Relaxed structures: InGa2AlP4

One point defect at a time was put into InGa2AlP4: P-on-Ga antisite (site 1 of 2); Al-on-In antisite (site 1 of 2). The perfect cell has 32 atoms. Its lattice was held, and the atoms relaxed.

A neutral P-on-Ga antisite (site 1 of 2) in InGa2AlP4 (Amm2), 32-atom cell, spin-polarized, relaxed in PBEsol (VASP):
32
Lattice="7.8466 0 0 0 -7.8446 0 -3.9233 -3.9223 -11.1254" pbc="T T T"
Ga 0 -9.803 -11.124
Ga -3.923 -5.883 -11.124
Ga 0 -5.91 -11.117
P -1.968 -9.868 -9.792
P 1.968 -9.868 -9.792
P -1.969 -5.85 -9.787
P 1.969 -5.85 -9.787
Al -1.962 -3.939 -8.401
Al 1.962 -3.939 -8.401
In -1.984 -7.865 -8.263
In 1.984 -7.865 -8.263
P 3.923 -3.985 -7.048
P 0 -3.918 -7.048
P 0 -7.825 -6.747
P 3.923 -7.868 -6.634
Ga 0 -5.78 -5.565
P 3.923 -2.06 -5.555
Ga 0 -2.032 -5.597
Ga 3.923 -5.774 -5.53
P 1.955 -2.07 -4.274
P 5.891 -2.07 -4.274
P 1.954 -5.732 -4.226
P 5.892 -5.732 -4.226
In 1.966 -7.831 -2.843
In 5.881 -7.831 -2.843
Al 1.965 -3.899 -2.754
Al 5.882 -3.899 -2.754
P 0 -3.902 -1.388
P 3.923 -3.925 -1.385
P 3.923 -7.858 -1.285
P 0 -7.845 -1.296
Ga 0 -5.87 -0.011

A neutral Al-on-In antisite (site 1 of 2) in InGa2AlP4 (Amm2), 32-atom cell, relaxed in r2SCAN (VASP):
32
Lattice="7.8638 0 0 0 -7.8672 0 -3.9319 -3.9336 -11.1557" pbc="T T T"
Ga 0.022 -9.811 -11.129
Ga 3.91 -9.811 -11.129
Ga 0.022 -5.924 -11.129
Ga 3.91 -5.924 -11.129
P -1.966 -9.891 -9.821
P -1.966 -5.843 -9.821
P 1.966 -9.8 -9.725
P 1.966 -5.934 -9.725
Al -1.966 -3.934 -8.42
Al 1.966 -3.934 -8.412
In -1.966 -7.867 -8.313
Al 1.966 -7.867 -8.314
P 0.003 -3.934 -7.056
P 3.929 -3.934 -7.056
P 0.099 -7.867 -6.857
P 3.833 -7.867 -6.857
Ga 0.023 -5.837 -5.605
Ga 3.909 -5.837 -5.605
Ga 0.023 -2.031 -5.605
Ga 3.909 -2.031 -5.605
P 5.898 -5.786 -4.283
P 5.898 -2.081 -4.283
P 1.966 -5.777 -4.227
P 1.966 -2.09 -4.227
In 1.966 -7.867 -2.789
In 5.898 -7.867 -2.847
Al 5.898 -3.934 -2.796
Al 1.966 -3.934 -2.749
P -0.013 -3.934 -1.392
P 3.945 -3.934 -1.392
P -0.028 -7.867 -1.254
P 3.96 -7.867 -1.254

A neutral Al-on-In antisite (site 1 of 2) in InGa2AlP4 (Amm2), 32-atom cell, relaxed in PBEsol (VASP):
32
Lattice="7.8466 0 0 0 -7.8446 0 -3.9233 -3.9223 -11.1254" pbc="T T T"
Ga 0.022 -9.782 -11.099
Ga 3.901 -9.782 -11.099
Ga 0.022 -5.907 -11.099
Ga 3.901 -5.907 -11.099
P -1.962 -9.859 -9.798
P -1.962 -5.83 -9.798
P 1.962 -9.772 -9.705
P 1.962 -5.917 -9.705
Al -1.962 -3.922 -8.395
Al 1.962 -3.922 -8.39
In -1.962 -7.845 -8.289
Al 1.962 -7.845 -8.293
P 0.003 -3.922 -7.031
P 3.92 -3.922 -7.031
P 0.095 -7.845 -6.836
P 3.829 -7.845 -6.836
Ga 0.021 -5.821 -5.588
Ga 3.902 -5.821 -5.588
Ga 0.021 -2.023 -5.588
Ga 3.902 -2.023 -5.588
P 5.885 -5.772 -4.273
P 5.885 -2.072 -4.273
P 1.962 -5.765 -4.218
P 1.962 -2.08 -4.218
In 1.962 -7.845 -2.782
In 5.885 -7.845 -2.841
Al 5.885 -3.922 -2.786
Al 1.962 -3.922 -2.738
P -0.013 -3.922 -1.383
P 3.936 -3.922 -1.383
P -0.028 -7.845 -1.253
P 3.951 -7.845 -1.253
